Relaxed structures: CoNi

One point defect at a time was put into CoNi: Ni-on-Co antisite; Ni vacancy; Co-on-Ni antisite. The perfect cell has 36 atoms. Its lattice was held, and the atoms relaxed.

A neutral Ni-on-Co antisite in CoNi (P-3m1), 36-atom cell, spin-polarized, relaxed in r2SCAN:
{"group": "R3m", "cell": {"a": 7.393, "c": 24.156}, "sites": [["Co", "3a", 0, 0, 0.5962], ["Co", "3a", 0, 0, 0.9294], ["Co", "9b", 0.2218, 0.1109, 0.1815], ["Co", "9b", 0.2219, 0.111, 0.5148], ["Co", "9b", 0.2222, 0.4444, 0.5148], ["Co", "18c", 0.0004, 0.3337, 0.9294], ["Ni", "3a", 0, 0, 0.0975], ["Ni", "3a", 0, 0, 0.2642], ["Ni", "3a", 0, 0, 0.4313], ["Ni", "3a", 0, 0, 0.7644], ["Ni", "9b", 0.222, 0.444, 0.0135], ["Ni", "9b", 0.222, 0.444, 0.6797], ["Ni", "9b", 0.2221, 0.4443, 0.3466], ["Ni", "18c", 0.0002, 0.3335, 0.7646]]}

A neutral Ni-on-Co antisite in CoNi (P-3m1), 36-atom cell, spin-polarized, relaxed in PBEsol:
{"group": "R3m", "cell": {"a": 7.367, "c": 23.882}, "sites": [["Co", "3a", 0, 0, 0.0704], ["Co", "3a", 0, 0, 0.4037], ["Co", "9b", 0.1108, 0.5554, 0.4853], ["Co", "9b", 0.111, 0.2221, 0.4852], ["Co", "9b", 0.1111, 0.2222, 0.1519], ["Co", "18c", 0.0003, 0.3339, 0.7371], ["Ni", "3a", 0, 0, 0.2354], ["Ni", "3a", 0, 0, 0.5686], ["Ni", "3a", 0, 0, 0.7368], ["Ni", "3a", 0, 0, 0.9021], ["Ni", "9b", 0.1109, 0.5554, 0.32], ["Ni", "9b", 0.111, 0.5555, 0.6536], ["Ni", "9b", 0.1111, 0.2222, 0.3203], ["Ni", "18c", 0, 0.3333, 0.9019]]}

A neutral Ni vacancy in CoNi (P-3m1), 36-atom cell, spin-polarized, relaxed in r2SCAN:
{"group": "R3m", "cell": {"a": 7.393, "c": 24.156}, "sites": [["Co", "3a", 0, 0, 0.263], ["Co", "3a", 0, 0, 0.5959], ["Co", "3a", 0, 0, 0.9294], ["Co", "9b", 0.2194, 0.1097, 0.5141], ["Co", "9b", 0.2217, 0.4434, 0.5146], ["Co", "9b", 0.2219, 0.1109, 0.1812], ["Co", "18c", 0.0002, 0.3339, 0.9296], ["Ni", "3a", 0, 0, 0.0978], ["Ni", "3a", 0, 0, 0.7643], ["Ni", "9b", 0.22, 0.11, 0.3474], ["Ni", "9b", 0.2217, 0.4435, 0.347], ["Ni", "9b", 0.2218, 0.1109, 0.0135], ["Ni", "18c", 0.0005, 0.3322, 0.4312]]}

A neutral Ni vacancy in CoNi (P-3m1), 36-atom cell, spin-polarized, relaxed in PBEsol:
{"group": "R3m", "cell": {"a": 7.367, "c": 23.882}, "sites": [["Co", "3a", 0, 0, 0.0705], ["Co", "3a", 0, 0, 0.4037], ["Co", "3a", 0, 0, 0.7367], ["Co", "9b", 0.1094, 0.2188, 0.4859], ["Co", "9b", 0.1099, 0.5549, 0.8188], ["Co", "9b", 0.111, 0.222, 0.8189], ["Co", "18c", 0.0007, 0.3334, 0.4038], ["Ni", "3a", 0, 0, 0.2354], ["Ni", "3a", 0, 0, 0.9021], ["Ni", "9b", 0.11, 0.555, 0.9865], ["Ni", "9b", 0.1101, 0.2203, 0.6526], ["Ni", "9b", 0.1111, 0.2221, 0.9868], ["Ni", "18c", 0.0025, 0.3355, 0.2353]]}

A neutral Co-on-Ni antisite in CoNi (P-3m1), 36-atom cell, spin-polarized, relaxed in r2SCAN:
{"group": "R3m", "cell": {"a": 7.393, "c": 24.156}, "sites": [["Co", "3a", 0, 0, 0.2628], ["Co", "3a", 0, 0, 0.4323], ["Co", "3a", 0, 0, 0.5959], ["Co", "3a", 0, 0, 0.9293], ["Co", "9b", 0.2219, 0.4438, 0.5148], ["Co", "9b", 0.222, 0.111, 0.5148], ["Co", "9b", 0.2222, 0.4444, 0.8481], ["Co", "18c", 0.0001, 0.3335, 0.5963], ["Ni", "3a", 0, 0, 0.0978], ["Ni", "3a", 0, 0, 0.7646], ["Ni", "9b", 0.222, 0.111, 0.6798], ["Ni", "9b", 0.2222, 0.4444, 0.68], ["Ni", "9b", 0.2222, 0.4444, 0.0136], ["Ni", "18c", 0.0003, 0.3339, 0.0977]]}

A neutral Co-on-Ni antisite in CoNi (P-3m1), 36-atom cell, spin-polarized, relaxed in PBEsol:
{"group": "R3m", "cell": {"a": 7.367, "c": 23.882}, "sites": [["Co", "3a", 0, 0, 0.0704], ["Co", "3a", 0, 0, 0.404], ["Co", "3a", 0, 0, 0.5682], ["Co", "3a", 0, 0, 0.737], ["Co", "9b", 0.1109, 0.5554, 0.8185], ["Co", "9b", 0.111, 0.5555, 0.4852], ["Co", "9b", 0.1111, 0.2222, 0.4854], ["Co", "18c", 0.0002, 0.3334, 0.737], ["Ni", "3a", 0, 0, 0.2353], ["Ni", "3a", 0, 0, 0.9019], ["Ni", "9b", 0.1108, 0.5554, 0.6535], ["Ni", "9b", 0.111, 0.222, 0.3204], ["Ni", "9b", 0.1111, 0.5555, 0.3199], ["Ni", "18c", 0.001, 0.3342, 0.2354]]}
